Relaxed structures: La3InN

In La3InN, every In atom was replaced by Al, Sc or Y. Each began in the structure of La3InN, and the atoms and the lattice relaxed within its symmetry.

La3YN (Pm-3m), relaxed in r2SCAN:
{"group": "Pm-3m", "cell": {"a": 5.24}, "sites": [["La", "3c", 0, 0.5, 0.5], ["N", "1b", 0.5, 0.5, 0.5], ["Y", "1a", 0, 0, 0]]}

La3AlN (Pm-3m), held on the lattice of La3InN, relaxed in PBEsol:
{"group": "Pm-3m", "cell": {"a": 5.065}, "sites": [["Al", "1a", 0, 0, 0], ["La", "3c", 0, 0.5, 0.5], ["N", "1b", 0.5, 0.5, 0.5]]}
